Relaxed structures: Y2AuZn

Films of Y2AuZn with (110) faces were cut to different thicknesses. Each has the bulk's composition, and bare surfaces. The in-plane lattice was held at the bulk's, and all atoms relaxed.

Y2AuZn (Fm-3m), relaxed in r2SCAN (VASP):
{"group": "Fm-3m", "cell": {"a": 7.153}, "sites": [["Au", "4a", 0, 0, 0], ["Y", "8c", 0.25, 0.25, 0.25], ["Zn", "4b", 0, 0, 0.5]]}

The (110) surface of Y2AuZn (Fm-3m), 5.0 Å film, relaxed in r2SCAN (VASP):
8
Lattice="5.0578 0 0 0 7.1528 0 0 0 15.5014" pbc="T T F"
Y 0 1.824 6.461
Y 0 5.329 6.461
Zn 2.529 0 6.583
Au 2.529 3.576 6.848
Au 0 0 8.653
Zn 0 3.576 8.919
Y 2.529 1.752 9.041
Y 2.529 5.401 9.041

The (110) surface of Y2AuZn (Fm-3m), 5.0 Å film, relaxed in PBEsol (GPAW):
8
Lattice="5.003 0 0 0 7.0753 0 0 0 15.5014" pbc="T T F"
Y 0 1.805 6.46
Y 0 5.27 6.46
Zn 2.502 0 6.62
Au 2.502 3.538 6.867
Au 0 0 8.634
Zn 0 3.538 8.882
Y 2.502 1.733 9.041
Y 2.502 5.343 9.041

The (110) surface of Y2AuZn (Fm-3m), 7.5 Å film, relaxed in r2SCAN (VASP):
12
Lattice="5.0578 0 0 0 7.1528 0 0 0 18.0028" pbc="T T F"
Zn 2.529 0 6.369
Y 0 1.779 6.482
Y 0 5.374 6.482
Au 2.529 3.576 6.787
Au 0 0 9.001
Y 2.529 1.743 9.001
Zn 0 3.576 9.001
Y 2.529 5.409 9.001
Au 2.529 3.576 11.216
Y 0 1.779 11.521
Y 0 5.374 11.521
Zn 2.529 0 11.634

The (110) surface of Y2AuZn (Fm-3m), 7.5 Å film, relaxed in PBEsol (GPAW):
12
Lattice="5.003 0 0 0 7.0753 0 0 0 18.0028" pbc="T T F"
Zn 2.502 0 6.42
Y 0 1.766 6.512
Y 0 5.309 6.512
Au 2.502 3.538 6.81
Au 0 0 9.001
Y 2.502 1.724 9.001
Zn 0 3.538 9.001
Y 2.502 5.352 9.001
Au 2.502 3.538 11.193
Y 0 1.766 11.491
Y 0 5.309 11.491
Zn 2.502 0 11.583

The (110) surface of Y2AuZn (Fm-3m), 10.0 Å film, relaxed in r2SCAN (VASP):
16
Lattice="5.0578 0 0 0 7.1528 0 0 0 20.5043" pbc="T T F"
Y 0 1.822 6.399
Y 0 5.331 6.399
Zn 2.529 0 6.526
Au 2.529 3.576 6.777
Au 0 0 8.699
Zn 0 3.576 8.83
Y 2.529 1.766 9.047
Y 2.529 5.387 9.047
Y 0 1.811 11.457
Y 0 5.342 11.457
Zn 2.529 0 11.674
Au 2.529 3.576 11.805
Au 0 0 13.728
Zn 0 3.576 13.978
Y 2.529 1.755 14.105
Y 2.529 5.398 14.105

The (110) surface of Y2AuZn (Fm-3m), 10.0 Å film, relaxed in PBEsol (GPAW):
16
Lattice="5.003 0 0 0 7.0753 0 0 0 20.5043" pbc="T T F"
Y 0 1.799 6.437
Y 0 5.277 6.437
Zn 2.502 0 6.592
Au 2.502 3.538 6.827
Au 0 0 8.718
Zn 0 3.538 8.835
Y 2.502 1.747 9.076
Y 2.502 5.328 9.076
Y 0 1.79 11.428
Y 0 5.285 11.428
Zn 2.502 0 11.669
Au 2.502 3.538 11.786
Au 0 0 13.678
Zn 0 3.538 13.913
Y 2.502 1.739 14.067
Y 2.502 5.336 14.067
